Relaxed structures: Zr2C

In Zr2C, every Zr atom was replaced by Ti, Nb or Hf. Each began in the structure of Zr2C, and the atoms and the lattice relaxed within its symmetry.

Zr2C (P42/mnm), relaxed in r2SCAN (our DFT code):
{"group": "P4_2/mnm", "cell": {"a": 5.504, "c": 3.406}, "sites": [["C", "2a", 0, 0, 0], ["Zr", "4f", 0.202, 0.798, 0.5]]}

Zr2C (P42/mnm), relaxed in PBEsol (our DFT code):
{"group": "P4_2/mnm", "cell": {"a": 5.457, "c": 3.363}, "sites": [["C", "2a", 0, 0, 0], ["Zr", "4f", 0.2028, 0.7972, 0.5]]}

Zr2C (P42/mnm), relaxed in LDA (GPAW):
{"group": "P4_2/mnm", "cell": {"a": 5.412, "c": 3.331}, "sites": [["C", "2a", 0, 0, 0], ["Zr", "4f", 0.2031, 0.7969, 0.5]]}

Zr2C (P42/mnm), relaxed in SCAN (VASP):
{"group": "P4_2/mnm", "cell": {"a": 5.496, "c": 3.402}, "sites": [["C", "2a", 0, 0, 0], ["Zr", "4f", 0.2021, 0.7979, 0.5]]}

Ti2C (P42/mnm), relaxed in r2SCAN (our DFT code):
{"group": "P4_2/mnm", "cell": {"a": 5.016, "c": 3.135}, "sites": [["C", "2a", 0, 0, 0], ["Ti", "4f", 0.2014, 0.7986, 0.5]]}

Ti2C (P42/mnm), relaxed in LDA (GPAW):
{"group": "P4_2/mnm", "cell": {"a": 4.943, "c": 3.086}, "sites": [["C", "2a", 0, 0, 0], ["Ti", "4f", 0.2016, 0.7984, 0.5]]}

Ti2C (P42/mnm), relaxed in SCAN (VASP):
{"group": "P4_2/mnm", "cell": {"a": 5.019, "c": 3.131}, "sites": [["C", "2a", 0, 0, 0], ["Ti", "4f", 0.2019, 0.7981, 0.5]]}

Nb2C (P42/mnm), relaxed in r2SCAN (our DFT code):
{"group": "P4_2/mnm", "cell": {"a": 5.159, "c": 3.214}, "sites": [["C", "2a", 0, 0, 0], ["Nb", "4f", 0.2048, 0.7952, 0.5]]}

Nb2C (P42/mnm), relaxed in PBEsol (our DFT code):
{"group": "P4_2/mnm", "cell": {"a": 5.13, "c": 3.187}, "sites": [["C", "2a", 0, 0, 0], ["Nb", "4f", 0.2045, 0.7955, 0.5]]}

Nb2C (P42/mnm), relaxed in LDA (GPAW):
{"group": "P4_2/mnm", "cell": {"a": 5.089, "c": 3.161}, "sites": [["C", "2a", 0, 0, 0], ["Nb", "4f", 0.2045, 0.7955, 0.5]]}

Nb2C (P42/mnm), relaxed in SCAN (VASP):
{"group": "P4_2/mnm", "cell": {"a": 5.178, "c": 3.225}, "sites": [["C", "2a", 0, 0, 0], ["Nb", "4f", 0.2045, 0.7955, 0.5]]}

Hf2C (P42/mnm), relaxed in r2SCAN (our DFT code):
{"group": "P4_2/mnm", "cell": {"a": 5.405, "c": 3.354}, "sites": [["C", "2a", 0, 0, 0], ["Hf", "4f", 0.2024, 0.7976, 0.5]]}

Hf2C (P42/mnm), relaxed in PBEsol (our DFT code):
{"group": "P4_2/mnm", "cell": {"a": 5.373, "c": 3.326}, "sites": [["C", "2a", 0, 0, 0], ["Hf", "4f", 0.2026, 0.7974, 0.5]]}

Hf2C (P42/mnm), relaxed in LDA (GPAW):
{"group": "P4_2/mnm", "cell": {"a": 5.336, "c": 3.301}, "sites": [["C", "2a", 0, 0, 0], ["Hf", "4f", 0.2027, 0.7973, 0.5]]}

Hf2C (P42/mnm), relaxed in SCAN (VASP):
{"group": "P4_2/mnm", "cell": {"a": 5.369, "c": 3.33}, "sites": [["C", "2a", 0, 0, 0], ["Hf", "4f", 0.2022, 0.7978, 0.5]]}

Ti2C (P42/mnm), held on the lattice of Zr2C, relaxed in r2SCAN (our DFT code):
{"group": "P4_2/mnm", "cell": {"a": 5.504, "c": 3.406}, "sites": [["C", "2a", 0, 0, 0], ["Ti", "4f", 0.1919, 0.8081, 0.5]]}

Ti2C (P42/mnm), held on the lattice of Zr2C, relaxed in PBEsol (our DFT code):
{"group": "P4_2/mnm", "cell": {"a": 5.457, "c": 3.363}, "sites": [["C", "2a", 0, 0, 0], ["Ti", "4f", 0.1928, 0.8072, 0.5]]}

Ti2C (P42/mnm), held on the lattice of Zr2C, relaxed in LDA (GPAW):
{"group": "P4_2/mnm", "cell": {"a": 5.412, "c": 3.331}, "sites": [["C", "2a", 0, 0, 0], ["Ti", "4f", 0.1932, 0.8068, 0.5]]}

Ti2C (P42/mnm), held on the lattice of Zr2C, relaxed in SCAN (VASP):
{"group": "P4_2/mnm", "cell": {"a": 5.496, "c": 3.402}, "sites": [["C", "2a", 0, 0, 0], ["Ti", "4f", 0.1912, 0.8088, 0.5]]}
